Relaxed structures: CrOBr

Biaxial strain was applied to a sheet of CrOBr in its plane. Positive strain is tensile. Only the atoms relaxed in the strained cells.

A sheet of CrOBr, -3% biaxial strain in its plane, spin-polarized, relaxed in PBEsol (Quantum ESPRESSO):
6
Lattice="3.7197 0 0 0 3.1598 0 0 0 18.3555" pbc="T T F"
Br 0 1.58 6.452
Cr 0 0 8.313
O 1.86 0 8.779
O 0 1.58 9.576
Cr 1.86 1.58 10.042
Br 1.86 0 11.903

A sheet of CrOBr, -1.5% biaxial strain in its plane, spin-polarized, relaxed in PBEsol (Quantum ESPRESSO):
6
Lattice="3.7773 0 0 0 3.2087 0 0 0 18.3555" pbc="T T F"
Br 0 1.604 6.486
Cr 0 0 8.333
O 1.889 0 8.782
O 0 1.604 9.574
Cr 1.889 1.604 10.023
Br 1.889 0 11.87

A sheet of CrOBr, +1.5% biaxial strain in its plane, spin-polarized, relaxed in PBEsol (Quantum ESPRESSO):
6
Lattice="3.8923 0 0 0 3.3064 0 0 0 18.3555" pbc="T T F"
Br 0 1.653 6.549
Cr 0 0 8.368
O 1.946 0 8.788
O 0 1.653 9.568
Cr 1.946 1.653 9.988
Br 1.946 0 11.807

A sheet of CrOBr, +3% biaxial strain in its plane, spin-polarized, relaxed in PBEsol (Quantum ESPRESSO):
6
Lattice="3.9498 0 0 0 3.3552 0 0 0 18.3555" pbc="T T F"
Br 0 1.678 6.578
Cr 0 0 8.384
O 1.975 0 8.791
O 0 1.678 9.564
Cr 1.975 1.678 9.971
Br 1.975 0 11.778
